Computed properties of Sr2Pd3AuBi4 (P-4m2)

This crystal was derived from Sr2Pd3AgBi4 (P-4m2) by replacing Ag by Cu, then replacing Cu by Au.

The geometry is from r2SCAN (our DFT code, 500 eV cutoff) under symmetry constraints. Values from the hybrid HSE06 (our DFT code), PBEsol (our DFT code) and the machine-learned potential PET-MAD-S 1.6 follow a separate relaxation.

Computing times, on virtual CPUs of a shared AMD EPYC server
Method | k-points | One run
r2SCAN (our DFT code) | 7×7×3 | 92 s on 1 CPU
r2SCAN (VASP) | 7×7×3 | not given
PBEsol (our DFT code) | 7×7×3 | 56 s on 1 CPU
MS-B86bl (VASP) | 7×7×3 | not given
r2SCAN+SOC (our DFT code) | 7×7×3 | 2.6 min on 6 CPUs
HSE06 (our DFT code) | 7×7×3 | 57 s on 8 CPUs
HISS (our DFT code) | 7×7×3 | 58 s on 8 CPUs
PET-MAD-S 1.6 | n/a | under 1 s on 1 CPU
One run is the wall time to compute the 10-atom cell from scratch, at fixed geometry with those k-points, plus any analysis of its bands, orbitals and charges, which differs between methods.

A machine-learned potential finds that this structure, once disturbed, distorts and gains at least 10 meV per atom. HSE06 tends to make a metal's bands too wide and its moments too large, so a GGA is often nearer to measurement. The density of states is a broadened average over interpolated bands, and can be 20% or more from the value at the Fermi level itself.

data_Sr2Pd3AuBi4
_symmetry_space_group_name_H-M 'P-4m2'
_symmetry_Int_Tables_number 115
_cell_length_a 4.861
_cell_length_b 4.861
_cell_length_c 11.084
_cell_angle_alpha 90
_cell_angle_beta 90
_cell_angle_gamma 90
loop_
_atom_site_label
_atom_site_fract_x
_atom_site_fract_y
_atom_site_fract_z
Sr1 0 0.5 0.2367
Pd1 0 0 0
Pd2 0.5 0 0.3759
Au1 0.5 0.5 0
Bi1 0.5 0.5 0.5
Bi2 0 0 0.5
Bi3 0.5 0 0.1332

At 0 K, PBEsol finds it unstable, with imaginary vibration at the zone centre (down to 33i cm⁻¹).

Formation energy (eV/atom): r2SCAN gives −0.590, HSE06 gives −0.669, PBEsol gives −0.558, PET-MAD-S 1.6 gives −0.589
Volume per atom (Å³): r2SCAN gives 26.19, HSE06 gives 26.03, PBEsol gives 25.50, PET-MAD-S 1.6 gives 26.14
Density of states at E_F (states/eV per atom): r2SCAN gives 0.42, HSE06 gives 0.38, PBEsol gives 0.43
Highest phonon at Γ (cm⁻¹): PBEsol gives 167, PET-MAD-S 1.6 gives 160

It has no band gap in r2SCAN, and the states at the Fermi level are mainly Bi p and Pd d. It has none in HSE06 or HISS either.